Relaxed structures: ThS2

One point defect at a time was put into ThS2: S vacancy; Th vacancy; Th interstitial. The perfect cell has 48 atoms. Its lattice was held, and the atoms relaxed.

ThS2 (Fm-3m), relaxed in r2SCAN (our DFT code):
{"group": "Fm-3m", "cell": {"a": 6.68}, "sites": [["S", "8c", 0.25, 0.25, 0.25], ["Th", "4a", 0, 0, 0]]}

ThS2 (Fm-3m), relaxed in PBEsol (our DFT code):
{"group": "Fm-3m", "cell": {"a": 6.592}, "sites": [["S", "8c", 0.25, 0.25, 0.25], ["Th", "4a", 0, 0, 0]]}

ThS2 (Fm-3m), relaxed in N12 (VASP):
{"group": "Fm-3m", "cell": {"a": 6.581}, "sites": [["S", "8c", 0.25, 0.25, 0.25], ["Th", "4a", 0, 0, 0]]}

A neutral S vacancy in ThS2 (Fm-3m), 48-atom cell, relaxed in r2SCAN (our DFT code):
{"group": "I-43m", "cell": {"a": 13.36}, "sites": [["S", "6b", 0, 0, 0.5], ["S", "8c", 0.2487, 0.2487, 0.7513], ["S", "12d", 0, 0.25, 0.5], ["S", "12e", 0, 0, 0.242], ["S", "24g", 0.0014, 0.2512, 0.2512], ["Th", "8c", 0.1261, 0.1261, 0.1261], ["Th", "24g", 0.1244, 0.1244, 0.6261]]}

A neutral S vacancy in ThS2 (Fm-3m), 48-atom cell, relaxed in PBEsol (our DFT code):
{"group": "I-43m", "cell": {"a": 13.184}, "sites": [["S", "6b", 0, 0, 0.5], ["S", "8c", 0.2484, 0.2484, 0.7516], ["S", "12d", 0, 0.25, 0.5], ["S", "12e", 0, 0, 0.242], ["S", "24g", 0.0016, 0.2513, 0.2513], ["Th", "8c", 0.1269, 0.1269, 0.1269], ["Th", "24g", 0.1241, 0.1241, 0.6262]]}

A neutral S vacancy in ThS2 (Fm-3m), 48-atom cell, relaxed in N12 (VASP):
{"group": "I-43m", "cell": {"a": 13.161}, "sites": [["S", "6b", 0, 0, 0.5], ["S", "8c", 0.2489, 0.2489, 0.7511], ["S", "12d", 0, 0.25, 0.5], ["S", "12e", 0, 0, 0.2419], ["S", "24g", 0.0011, 0.2512, 0.2512], ["Th", "8c", 0.1267, 0.1267, 0.1267], ["Th", "24g", 0.1244, 0.1244, 0.6259]]}

A neutral Th vacancy in ThS2 (Fm-3m), 48-atom cell, spin-polarized, relaxed in r2SCAN (our DFT code):
{"group": "Im-3m", "cell": {"a": 13.36}, "sites": [["S", "16f", 0.125, 0.125, 0.125], ["S", "48k", 0.1252, 0.1252, 0.3748], ["Th", "6b", 0, 0, 0.5], ["Th", "24h", 0, 0.2484, 0.2484]]}

A neutral Th vacancy in ThS2 (Fm-3m), 48-atom cell, spin-polarized, relaxed in PBEsol (our DFT code):
{"group": "Im-3m", "cell": {"a": 13.184}, "sites": [["S", "16f", 0.1243, 0.1243, 0.1243], ["S", "48k", 0.1251, 0.3747, 0.3747], ["Th", "6b", 0, 0, 0.5], ["Th", "24h", 0, 0.248, 0.248]]}

A neutral Th vacancy in ThS2 (Fm-3m), 48-atom cell, spin-polarized, relaxed in N12 (VASP):
{"group": "Im-3m", "cell": {"a": 13.161}, "sites": [["S", "16f", 0.1254, 0.1254, 0.1254], ["S", "48k", 0.1251, 0.3748, 0.3748], ["Th", "6b", 0, 0, 0.5], ["Th", "24h", 0, 0.2482, 0.2482]]}

A neutral Th interstitial in ThS2 (Fm-3m), 48-atom cell, relaxed in r2SCAN (our DFT code):
{"group": "Im-3m", "cell": {"a": 13.36}, "sites": [["S", "16f", 0.1245, 0.1245, 0.1245], ["S", "48k", 0.1231, 0.3738, 0.3738], ["Th", "2a", 0, 0, 0], ["Th", "8c", 0.25, 0.25, 0.25], ["Th", "12d", 0, 0.25, 0.5], ["Th", "12e", 0, 0, 0.2608]]}

A neutral Th interstitial in ThS2 (Fm-3m), 48-atom cell, relaxed in PBEsol (our DFT code):
{"group": "Im-3m", "cell": {"a": 13.184}, "sites": [["S", "16f", 0.1243, 0.1243, 0.1243], ["S", "48k", 0.123, 0.3737, 0.3737], ["Th", "2a", 0, 0, 0], ["Th", "8c", 0.25, 0.25, 0.25], ["Th", "12d", 0, 0.25, 0.5], ["Th", "12e", 0, 0, 0.2611]]}

A neutral Th interstitial in ThS2 (Fm-3m), 48-atom cell, relaxed in N12 (VASP):
{"group": "Im-3m", "cell": {"a": 13.161}, "sites": [["S", "16f", 0.1242, 0.1242, 0.1242], ["S", "48k", 0.1231, 0.3738, 0.3738], ["Th", "2a", 0, 0, 0], ["Th", "8c", 0.25, 0.25, 0.25], ["Th", "12d", 0, 0.25, 0.5], ["Th", "12e", 0, 0, 0.2609]]}
